Relaxed structures: Pb3SSe2

One point defect at a time was put into Pb3SSe2: Se vacancy (site 1 of 2); Se vacancy (site 2 of 2); Pb vacancy (next to 3 S and 3 Se). The perfect cell has 24 atoms. Its lattice was held, and the atoms relaxed.

Pb3SSe2 (P21/m), relaxed in r2SCAN (VASP):
{"group": "P2_1/m", "cell": {"a": 7.482, "b": 4.321, "c": 10.584, "beta": 90.0}, "sites": [["Pb", "2e", 0.0884, 0.25, 0.8307], ["Pb", "2e", 0.2598, 0.75, 0.5029], ["Pb", "2e", 0.4215, 0.25, 0.1723], ["S", "2e", 0.4169, 0.25, 0.666], ["Se", "2e", 0.0836, 0.25, 0.3368], ["Se", "2e", 0.2502, 0.75, 0.0037]]}

Pb3SSe2 (P21/m), relaxed in PBEsol (Quantum ESPRESSO):
{"group": "P2_1/m", "cell": {"a": 7.382, "b": 4.264, "c": 10.445, "beta": 90.0}, "sites": [["Pb", "2e", 0.0888, 0.75, 0.1694], ["Pb", "2e", 0.2604, 0.25, 0.497], ["Pb", "2e", 0.422, 0.75, 0.8274], ["S", "2e", 0.4169, 0.75, 0.3339], ["Se", "2e", 0.0835, 0.75, 0.6629], ["Se", "2e", 0.2501, 0.25, 0.9959]]}

Pb3SSe2 (P21/m), relaxed in SCAN (VASP):
{"group": "P2_1/m", "cell": {"a": 7.445, "b": 4.301, "c": 10.537, "beta": 90.02}, "sites": [["Pb", "2e", 0.0883, 0.25, 0.8307], ["Pb", "2e", 0.2601, 0.75, 0.503], ["Pb", "2e", 0.4216, 0.25, 0.1723], ["S", "2e", 0.4169, 0.25, 0.6663], ["Se", "2e", 0.0838, 0.25, 0.3369], ["Se", "2e", 0.2502, 0.75, 0.0035]]}

Pb3SSe2 (P21/m), relaxed in LDA (SIESTA):
{"group": "P2_1/m", "cell": {"a": 7.37, "b": 4.254, "c": 10.421, "beta": 90.05}, "sites": [["Pb", "2e", 0.0891, 0.75, 0.1695], ["Pb", "2e", 0.2607, 0.25, 0.497], ["Pb", "2e", 0.4222, 0.75, 0.8273], ["S", "2e", 0.4169, 0.75, 0.3339], ["Se", "2e", 0.0835, 0.75, 0.6629], ["Se", "2e", 0.25, 0.25, 0.9957]]}

A neutral Se vacancy (site 1 of 2) in Pb3SSe2 (P21/m), 24-atom cell, relaxed in r2SCAN (VASP):
23
Lattice="0 -8.642 0 7.4816 -4.321 0.0001 0.0001 4.321 10.5841" pbc="T T T"
Se 5.67 -7.562 0.026
Pb 0.649 -7.562 1.737
Pb 0.642 -3.241 1.788
Pb 4.326 -9.743 1.882
Pb 4.326 -5.38 1.882
S 3.227 -3.241 3.537
Se 6.84 -9.747 3.558
S 3.159 -7.562 3.573
Se 6.84 -5.376 3.558
Pb 5.439 -3.241 5.227
Pb 5.612 -7.562 5.319
Pb 1.931 -5.638 5.444
Pb 1.931 -0.843 5.444
S 4.312 -5.436 7.021
Se 0.678 -3.241 7.028
S 4.312 -1.045 7.021
Pb 2.983 1.08 8.506
Pb 6.868 -5.436 8.84
Pb 3.171 -3.241 8.763
Pb 6.868 -1.045 8.84
Se 5.661 -7.562 10.541
Se 1.855 -5.409 10.521
Se 1.855 -1.073 10.521

A neutral Se vacancy (site 1 of 2) in Pb3SSe2 (P21/m), 24-atom cell, relaxed in PBEsol (Quantum ESPRESSO):
23
Lattice="0 -8.5281 0 7.3825 -4.2641 -0.0003 -0.0004 4.2641 10.4449" pbc="T T T"
Se 5.547 -7.462 0.051
Pb 0.632 -7.462 1.732
Pb 4.271 -9.623 1.804
Pb 4.271 -5.301 1.804
Pb 0.668 -3.198 1.803
Se 6.77 -9.613 3.529
S 3.072 -7.462 3.482
Se 6.77 -5.311 3.529
S 3.098 -3.198 3.601
Pb 5.461 -7.462 5.25
Pb 1.907 -5.395 5.251
Pb 5.515 -3.198 5.319
Pb 1.907 -1.001 5.251
Se 0.618 -3.198 6.927
S 4.305 -5.333 6.959
S 4.305 -1.063 6.959
Pb 6.756 -5.268 8.622
Pb 6.756 -1.128 8.622
Pb 3.012 1.066 8.552
Pb 3.117 -3.198 8.651
Se 5.521 -7.462 10.368
Se 1.845 -5.348 10.396
Se 1.845 -1.049 10.396

A neutral Se vacancy (site 1 of 2) in Pb3SSe2 (P21/m), 24-atom cell, relaxed in LDA (SIESTA):
23
Lattice="0 -8.5072 0 7.37 -4.2536 -0.0035 -0.0049 4.2536 10.4209" pbc="T T T"
Se 5.543 -7.444 0.05
Pb 0.626 -7.444 1.712
Pb 4.258 -9.61 1.803
Pb 4.258 -5.277 1.803
Pb 0.677 -3.19 1.809
Se 6.763 -9.594 3.52
S 3.066 -7.444 3.476
Se 6.763 -5.294 3.52
S 3.094 -3.19 3.583
Pb 5.451 -7.444 5.232
Pb 1.89 -5.41 5.255
Pb 5.503 -3.19 5.305
Pb 1.89 -0.971 5.255
S 4.297 -5.322 6.943
Se 0.619 -3.19 6.91
S 4.297 -1.059 6.943
Pb 2.981 1.063 8.501
Pb 6.742 -5.246 8.592
Pb 3.114 -3.19 8.633
Pb 6.742 -1.134 8.592
Se 5.509 -7.444 10.347
Se 1.841 -5.339 10.369
Se 1.841 -1.042 10.369

A neutral Se vacancy (site 2 of 2) in Pb3SSe2 (P21/m), 24-atom cell, relaxed in r2SCAN (VASP):
23
Lattice="0 -8.642 0 7.4816 -4.321 0.0001 0.0001 4.321 10.5841" pbc="T T T"
Se 5.557 -3.241 0.031
Pb 4.356 -9.485 1.646
Pb 4.356 -5.638 1.646
Pb 0.593 -7.562 1.797
Pb 0.758 -3.241 1.914
S 3.08 -7.562 3.487
Se 6.88 -9.704 3.558
Se 6.88 -5.42 3.558
S 3.022 -3.241 3.554
Pb 1.94 -5.378 5.223
Pb 1.94 -1.104 5.223
Pb 5.537 -3.241 5.341
Pb 5.548 -7.562 5.368
Se 0.558 1.08 7.042
S 4.404 -5.402 7.055
Se 0.563 -3.241 7.093
S 4.404 -1.079 7.055
Pb 6.759 -5.425 8.754
Pb 6.759 -1.057 8.754
Pb 3.123 1.08 8.768
Pb 3.328 -3.241 9.005
Se 1.911 -5.377 10.547
Se 1.911 -1.104 10.547

A neutral Se vacancy (site 2 of 2) in Pb3SSe2 (P21/m), 24-atom cell, relaxed in PBEsol (Quantum ESPRESSO):
23
Lattice="0 -8.5281 0 7.3825 -4.2641 -0.0003 -0.0004 4.2641 10.4449" pbc="T T T"
Se 5.531 -3.198 0.035
Pb 0.621 -3.198 1.725
Pb 4.284 -9.533 1.752
Pb 0.662 -7.462 1.773
Pb 4.284 -5.391 1.752
S 3.063 -3.198 3.382
Se 6.764 -9.578 3.513
S 3.079 -7.462 3.484
Se 6.764 -5.346 3.513
Pb 1.912 -5.3 5.2
Pb 5.454 -3.198 5.227
Pb 1.912 -1.096 5.2
Pb 5.492 -7.462 5.288
Se 0.601 1.066 6.917
S 4.305 -5.313 6.955
Se 0.621 -3.198 7.027
S 4.305 -1.083 6.955
Pb 3.111 1.066 8.64
Pb 6.677 -5.261 8.726
Pb 3.236 -3.198 8.715
Pb 6.677 -1.135 8.726
Se 1.846 -5.328 10.395
Se 1.846 -1.068 10.395

A neutral Se vacancy (site 2 of 2) in Pb3SSe2 (P21/m), 24-atom cell, relaxed in LDA (SIESTA):
23
Lattice="0 -8.5072 0 7.37 -4.2536 -0.0035 -0.0049 4.2536 10.4209" pbc="T T T"
Se 5.52 -3.19 0.04
Pb 4.288 -9.487 1.733
Pb 4.288 -5.401 1.733
Pb 0.608 -3.19 1.711
Pb 0.66 -7.444 1.771
S 3.058 -3.19 3.382
Se 6.749 -9.553 3.501
S 3.076 -7.444 3.477
Se 6.749 -5.334 3.501
Pb 1.913 -5.278 5.184
Pb 5.429 -3.19 5.201
Pb 1.913 -1.102 5.184
Pb 5.481 -7.444 5.285
S 4.293 -5.298 6.938
S 4.293 -1.083 6.938
Se 0.594 1.063 6.904
Se 0.618 -3.19 7.01
Pb 3.101 1.063 8.609
Pb 6.655 -5.233 8.713
Pb 3.243 -3.19 8.709
Pb 6.655 -1.147 8.713
Se 1.836 -5.314 10.367
Se 1.836 -1.066 10.367

A neutral Pb vacancy (next to 3 S and 3 Se) in Pb3SSe2 (P21/m), 24-atom cell, relaxed in r2SCAN (VASP):
23
Lattice="0 -8.642 0 7.4816 -4.321 0.0001 0.0001 4.321 10.5841" pbc="T T T"
Se 5.567 -7.475 0.006
Se 5.567 -3.327 0.006
Se 1.905 -5.401 0.057
Pb 4.315 -5.401 1.822
Pb 4.376 -9.722 1.872
Pb 0.71 -7.528 1.859
Pb 0.71 -3.274 1.859
S 3.125 -7.718 3.453
S 3.125 -3.084 3.453
Se 6.789 -9.722 3.574
Se 6.833 -5.401 3.6
Pb 1.949 -1.08 5.24
Pb 5.539 -7.565 5.332
Pb 5.539 -3.238 5.332
Se 0.548 -3.213 7.024
S 4.319 -1.08 7.023
Se 0.548 1.053 7.024
S 4.479 -5.401 7.171
Pb 6.863 -5.401 8.706
Pb 3.167 -3.301 8.726
Pb 3.167 1.14 8.726
Pb 6.864 -1.08 8.785
Se 1.827 -5.401 10.519

A neutral Pb vacancy (next to 3 S and 3 Se) in Pb3SSe2 (P21/m), 24-atom cell, relaxed in PBEsol (Quantum ESPRESSO):
23
Lattice="0 -8.5281 0 7.3825 -4.2641 -0.0003 -0.0004 4.2641 10.4449" pbc="T T T"
Se 5.52 -7.389 0.021
Se 1.881 -5.33 0.013
Se 5.52 -3.271 0.021
Pb 4.326 -9.594 1.834
Pb 0.673 -7.431 1.819
Pb 4.232 -5.33 1.84
Pb 0.673 -3.229 1.819
S 3.106 -7.594 3.421
S 3.106 -3.066 3.421
Se 6.721 -9.594 3.539
Se 6.748 -5.33 3.54
Pb 1.912 -1.066 5.18
Pb 5.438 -7.46 5.256
Pb 5.438 -3.2 5.256
Se 0.57 -3.171 6.929
S 4.27 -1.066 6.946
Se 0.57 1.039 6.929
S 4.405 -5.33 7.036
Pb 6.759 -5.33 8.606
Pb 3.107 -3.249 8.611
Pb 6.763 -1.066 8.648
Pb 3.107 1.117 8.611
Se 1.819 -5.33 10.403

A neutral Pb vacancy (next to 3 S and 3 Se) in Pb3SSe2 (P21/m), 24-atom cell, relaxed in SCAN (VASP):
23
Lattice="0 -8.6025 0 7.4447 -4.3012 0.0012 0.0017 4.3012 10.537" pbc="T T T"
Se 5.538 -7.444 0.005
Se 5.538 -3.309 0.005
Se 1.891 -5.377 0.051
Pb 4.293 -5.377 1.818
Pb 4.364 -9.678 1.868
Pb 0.71 -7.494 1.85
Pb 0.71 -3.259 1.85
S 3.104 -7.674 3.438
S 3.104 -3.079 3.438
Se 6.77 -9.678 3.573
Se 6.791 -5.377 3.582
Pb 1.941 -1.075 5.217
Pb 5.511 -7.529 5.31
Pb 5.511 -3.224 5.31
Se 0.547 -3.2 6.985
S 4.29 -1.075 6.993
Se 0.547 1.049 6.985
S 4.449 -5.377 7.133
Pb 6.834 -5.377 8.665
Pb 3.158 -3.284 8.691
Pb 6.835 -1.075 8.747
Pb 3.158 1.133 8.691
Se 1.821 3.226 10.478

A neutral Pb vacancy (next to 3 S and 3 Se) in Pb3SSe2 (P21/m), 24-atom cell, relaxed in LDA (SIESTA):
23
Lattice="0 -8.5072 0 7.37 -4.2536 -0.0035 -0.0049 4.2536 10.4209" pbc="T T T"
Se 5.521 -7.376 0.022
Se 5.521 -3.258 0.022
Pb 4.33 -9.571 1.821
Pb 0.664 -7.41 1.811
Pb 4.214 -5.317 1.848
Pb 0.664 -3.224 1.811
S 3.105 -7.568 3.412
S 3.105 -3.066 3.412
Se 6.718 -9.571 3.544
Se 6.739 -5.317 3.519
Pb 5.412 -7.438 5.242
Pb 5.412 -3.197 5.242
Pb 1.906 -1.063 5.173
Se 0.574 -3.164 6.91
S 4.265 -1.063 6.938
Se 0.574 1.037 6.91
S 4.384 -5.317 7.004
Pb 6.736 -5.317 8.587
Pb 3.093 -3.237 8.593
Pb 6.747 -1.063 8.613
Pb 3.093 1.11 8.593
Se 1.871 -1.063 10.41
Se 1.816 3.19 10.394
